Y2CuO2 (I4/mmm)

Y2CuO2 was derived from Y2AuO2 (I4/mmm) by replacing Au by Cu.

How was it computed?
The DFT code relaxed the cell in r2SCAN, with the DFT code's soft PAW datasets, plane waves to 500 eV, Gaussian smearing of 0.1 eV. A copy was also relaxed with the hybrid HSE06, PBEsol and the machine-learned potential MACE-MPA-0.

Computing times, on virtual CPUs of a shared AMD EPYC server
Method | k-points | One run
r2SCAN | 11×11×11 | 37 s on 1 CPU
PBEsol | 11×11×11 | 28 s on 1 CPU
r2SCAN+D3(BJ) | 11×11×11 | 24 s on 1 CPU
HSE06 | 9×9×9 | 29 s on 6 CPUs
MACE-MPA-0 | n/a | under 1 s on 1 CPU
One run is the wall time to compute the 5-atom cell from scratch, at fixed geometry with those k-points, plus any analysis of its bands, orbitals and charges, which differs between methods.

HSE06 tends to make a metal's bands too wide and its moments too large, so a GGA is often nearer to measurement. The density of states is a broadened average over interpolated bands, and can be 20% or more from the value at the Fermi level itself.

Where are the atoms?
The crystal is tetragonal, I4/mmm (No. 139), with a = 3.868 Å, c = 11.797 Å. Its sites are O 4d (0, 1/2, 1/4); Y 4e (0, 0, 0.3429); Cu 2a (0, 0, 0).

What is known of its stability?
At 0 K, r2SCAN finds no imaginary vibration at the zone centre, though MACE-MPA-0 finds it unstable, with imaginary vibration in a supercell of 40 atoms (down to 47i cm⁻¹).

What does the calculation predict?
Formation energy (eV/atom): r2SCAN gives −2.512, HSE06 gives −2.457, PBEsol gives −2.349, MACE-MPA-0 gives −2.344
Volume per atom (Å³): r2SCAN gives 17.65, HSE06 gives 17.80, PBEsol gives 17.16, MACE-MPA-0 gives 18.48
Bulk modulus (GPa): HSE06 gives 78, PBEsol gives 82, MACE-MPA-0 gives 49
Density of states at E_F (states/eV per atom): r2SCAN gives 0.20, HSE06 gives 0.17, PBEsol gives 0.22
Shear modulus (GPa): HSE06 gives 32, PBEsol gives 29, MACE-MPA-0 gives 26
Highest phonon at Γ (cm⁻¹): r2SCAN gives 539, HSE06 gives 534, PBEsol gives 536, MACE-MPA-0 gives 479

It has no band gap in r2SCAN. It has none in HSE06 either.